Cubic CsRbTiCl6 from first principles

This crystal was built from Rb2SnCl6 (Fm-3m) by replacing 50% of the Rb by Cs in an ordered pattern, then replacing Sn by Ti.

The geometry is from PBEsol (VASP, 450 eV cutoff) under symmetry constraints. Single-point runs followed with rSCAN (VASP). Values from the machine-learned potential SevenNet-0 follow a separate relaxation.

Computing times, on virtual CPUs of a shared server
Method | k-points | One run
PBEsol (VASP) | 5×5×5 | 2.6 min on 1 CPU
rSCAN (VASP) | 5×5×5 | 7.4 min on 1 CPU
SevenNet-0 | n/a | under 1 s on 1 CPU
One run is the wall time to compute the 9-atom cell from scratch, at fixed geometry with those k-points, plus any analysis of its bands, orbitals and charges, which differs between methods.

Band gap (eV): PBEsol gives 2.18, rSCAN gives 2.53
Formation energy (eV/atom): PBEsol gives −1.896, SevenNet-0 gives −1.918
Volume per atom (Å³): PBEsol gives 28.14, SevenNet-0 gives 31.51
Bulk modulus (GPa): SevenNet-0 gives 10
Highest TO phonon at Γ (cm⁻¹): SevenNet-0 gives 304

In PBEsol the gap is nearly direct; the valence edge is mainly Cl p; the conduction edge is mainly Ti d. Local-orbital LDA in the program CP2K disagrees on the volume per atom, giving 25.64 Å³.

At 0 K, local-orbital LDA in the program CP2K finds no imaginary vibration at the zone centre.

The crystal is cubic (F-43m). Its primitive cell in extended XYZ format, in Å:
9
Lattice="0 5.0216 5.0216 5.0216 0 5.0216 5.0216 5.0216 0" pbc="T T T"
Cl 5.022 7.704 5.022
Cl 5.022 5.022 2.339
Cl 5.022 5.022 7.704
Cl 5.022 2.339 5.022
Cl 7.704 5.022 5.022
Cl 2.339 5.022 5.022
Cs 2.511 2.511 2.511
Rb 7.532 7.532 7.532
Ti 0 0 0

Ti has 6 Cl at 2.34 Å.